Hexagonal VNiGe from first principles

VNiGe was modelled from VNiGe (Pnma) by relaxing it anew from a structure of space group P-6m2.

Structure relaxed by r2SCAN in the program VASP. Also run on that structure: BEEF-vdW (VASP). Relaxed separately: PBEsol (Quantum ESPRESSO) and the machine-learned potential SevenNet-l3i5.

Computing times, on virtual CPUs of a shared AMD EPYC server
Method | k-points | One run
r2SCAN (VASP) | 10×10×13 | not given
r2SCAN (GPAW) | 10×10×13 | 2.9 min on 2 CPUs
PBEsol (Quantum ESPRESSO) | 10×10×13 | not given
BEEF-vdW (VASP) | 10×10×13 | not given
SevenNet-l3i5 | n/a | under 1 s on 1 CPU
One run is the wall time to compute the 3-atom cell from scratch, at fixed geometry with those k-points, plus any analysis of its bands, orbitals and charges, which differs between methods.

The properties listed below are for a state with no moment on Ni. The Fermi velocity is from interpolated bands, which at times puts it 10 to 20% too low. BEEF-vdW is a GGA with nonlocal correlation for dispersion forces, fitted with surface chemistry in mind. The density of states is a broadened average over interpolated bands, and can be 20% or more from the value at the Fermi level itself.

data_VNiGe
_symmetry_space_group_name_H-M 'P-6m2'
_symmetry_Int_Tables_number 187
_cell_length_a 4.008
_cell_length_b 4.008
_cell_length_c 2.727
_cell_angle_alpha 90
_cell_angle_beta 90
_cell_angle_gamma 120
loop_
_atom_site_label
_atom_site_fract_x
_atom_site_fract_y
_atom_site_fract_z
V1 0 0 0
Ni1 0.3333 0.6667 0.5
Ge1 0.6667 0.3333 0.5

Property | Method and value
Formation energy (eV/atom) | r2SCAN gives −0.261, PBEsol gives −0.318, SevenNet-l3i5 gives −0.273
Volume per atom (Å³) | r2SCAN gives 12.65, PBEsol gives 12.48, SevenNet-l3i5 gives 12.89
Bulk modulus (GPa) | SevenNet-l3i5 gives 214
Density of states at E_F (states/eV per atom) | r2SCAN gives 1.00, PBEsol gives 1.05, BEEF-vdW gives 1.08
Mean Fermi velocity (10⁵ m/s) | r2SCAN gives 1.9, PBEsol gives 1.8, BEEF-vdW gives 1.8

It has no band gap in r2SCAN, and the states at the Fermi level are mainly V d and Ni d. The hybrid HSE06 in the program VASP has no result, as it failed a test of convergence.

At 0 K, SevenNet-l3i5 finds no imaginary vibration in a supercell of 48 atoms. In r2SCAN another structure, of space group P-62m, lies 130 meV/atom lower.